Relaxed structures: Zr2NiSi3

In Zr2NiSi3, every Zr atom was replaced by Hf or Ta. Each began in the structure of Zr2NiSi3, and the atoms and the lattice relaxed within its symmetry.

Zr2NiSi3 (Fmmm), relaxed in PBEsol (VASP):
{"group": "Fmmm", "cell": {"a": 7.285, "b": 7.694, "c": 13.327}, "sites": [["Ni", "8i", 0, 0, 0.3341], ["Si", "8i", 0, 0, 0.173], ["Si", "16m", 0, 0.2413, 0.4138], ["Zr", "8f", 0.25, 0.25, 0.25], ["Zr", "8g", 0.2404, 0, 0]]}

Zr2NiSi3 (Fmmm), relaxed in vdW-DF2 (VASP):
{"group": "Fmmm", "cell": {"a": 7.6, "b": 7.853, "c": 13.588}, "sites": [["Ni", "8i", 0, 0, 0.3344], ["Si", "8i", 0, 0, 0.1726], ["Si", "16m", 0, 0.2424, 0.4141], ["Zr", "8f", 0.25, 0.25, 0.25], ["Zr", "8g", 0.2384, 0, 0]]}

Hf2NiSi3 (Fmmm), relaxed in PBEsol (VASP):
{"group": "Fmmm", "cell": {"a": 7.153, "b": 7.664, "c": 13.275}, "sites": [["Hf", "8f", 0.25, 0.25, 0.25], ["Hf", "8g", 0.2409, 0, 0], ["Ni", "8i", 0, 0, 0.3341], ["Si", "8i", 0, 0, 0.1729], ["Si", "16m", 0, 0.2414, 0.4138]]}

Hf2NiSi3 (Fmmm), relaxed in vdW-DF2 (VASP):
{"group": "Fmmm", "cell": {"a": 7.45, "b": 7.822, "c": 13.532}, "sites": [["Hf", "8f", 0.25, 0.25, 0.25], ["Hf", "8g", 0.2393, 0, 0], ["Ni", "8i", 0, 0, 0.3345], ["Si", "8i", 0, 0, 0.1725], ["Si", "16m", 0, 0.2426, 0.4141]]}

Ta2NiSi3 (Fmmm), unstable to distortion according to a learned potential, relaxed in PBEsol (VASP):
{"group": "Fmmm", "cell": {"a": 6.581, "b": 7.791, "c": 13.134}, "sites": [["Ni", "8i", 0, 0, 0.3358], ["Si", "8i", 0, 0, 0.1722], ["Si", "16m", 0, 0.2415, 0.4134], ["Ta", "8f", 0.25, 0.25, 0.25], ["Ta", "8g", 0.2309, 0, 0]]}

Ta2NiSi3 (Fmmm), unstable to distortion according to a learned potential, relaxed in vdW-DF2 (VASP):
{"group": "Fmmm", "cell": {"a": 6.908, "b": 8.001, "c": 13.291}, "sites": [["Ni", "8i", 0, 0, 0.3362], ["Si", "8i", 0, 0, 0.1713], ["Si", "16m", 0, 0.2411, 0.4135], ["Ta", "8f", 0.25, 0.25, 0.25], ["Ta", "8g", 0.2231, 0, 0]]}

Ta2NiSi3 (Fmmm), held on the lattice of Zr2NiSi3, relaxed in r2SCAN (VASP):
{"group": "Fmmm", "cell": {"a": 7.398, "b": 7.7, "c": 13.334}, "sites": [["Ni", "8i", 0, 0, 0.3349], ["Si", "8i", 0, 0, 0.1736], ["Si", "16m", 0, 0.2406, 0.4137], ["Ta", "8f", 0.25, 0.25, 0.25], ["Ta", "8g", 0.2138, 0, 0]]}

Ta2NiSi3 (Fmmm), held on the lattice of Zr2NiSi3, relaxed in PBEsol (VASP):
{"group": "Fmmm", "cell": {"a": 7.285, "b": 7.694, "c": 13.327}, "sites": [["Ni", "8i", 0, 0, 0.3355], ["Si", "8i", 0, 0, 0.174], ["Si", "16m", 0, 0.2411, 0.4138], ["Ta", "8f", 0.25, 0.25, 0.25], ["Ta", "8g", 0.2199, 0, 0]]}

Ta2NiSi3 (Fmmm), held on the lattice of Zr2NiSi3, relaxed in vdW-DF2 (VASP):
{"group": "Fmmm", "cell": {"a": 7.6, "b": 7.853, "c": 13.588}, "sites": [["Ni", "8i", 0, 0, 0.3391], ["Si", "8i", 0, 0, 0.1771], ["Si", "16m", 0, 0.2457, 0.4132], ["Ta", "8f", 0.25, 0.25, 0.25], ["Ta", "8g", 0.2072, 0, 0]]}
